Relaxed structures: Rb2PtS2

The amount of Au in Rb2PtS2 was varied, by putting it in place of one Pt atom in cells of 35 and 20 atoms. In each cell the atoms and the lattice relaxed.

Au substituting for Pt in Rb2PtS2 (Immm), 14.3% Au, spin-polarized, relaxed in PBE (VASP):
{"group": "C2/m", "cell": {"a": 19.989, "b": 10.012, "c": 10.48, "beta": 113.39}, "sites": [["Au", "2a", 0, 0, 0], ["Pt", "4i", 0.071, 0.5, 0.4285], ["Pt", "4i", 0.1453, 0, 0.8553], ["Pt", "4i", 0.2127, 0.5, 0.2855], ["Rb", "4h", 0, 0.1932, 0.5], ["Rb", "8j", 0.0728, 0.3086, 0.9283], ["Rb", "8j", 0.1432, 0.1919, 0.3571], ["Rb", "8j", 0.2127, 0.3073, 0.7833], ["S", "4i", 0.0158, 0, 0.7728], ["S", "4i", 0.0588, 0.5, 0.6469], ["S", "4i", 0.0827, 0.5, 0.2097], ["S", "4i", 0.1375, 0, 0.076], ["S", "4i", 0.1574, 0, 0.6374], ["S", "4i", 0.2008, 0.5, 0.5039], ["S", "4i", 0.2252, 0.5, 0.0677]]}

Au substituting for Pt in Rb2PtS2 (Immm), 25% Au, spin-polarized, relaxed in PBE (VASP):
{"group": "C2/m", "cell": {"a": 13.438, "b": 10.005, "c": 8.3, "beta": 96.75}, "sites": [["Au", "2a", 0, 0, 0], ["Pt", "2d", 0, 0.5, 0.5], ["Pt", "4i", 0.2466, 0.5, 0.7472], ["Rb", "8j", 0.1248, 0.3082, 0.1291], ["Rb", "8j", 0.125, 0.1922, 0.6283], ["S", "4i", 0.072, 0.5, 0.7785], ["S", "4i", 0.0809, 0, 0.2928], ["S", "4i", 0.1751, 0.5, 0.4699], ["S", "4i", 0.1863, 0, 0.9743]]}
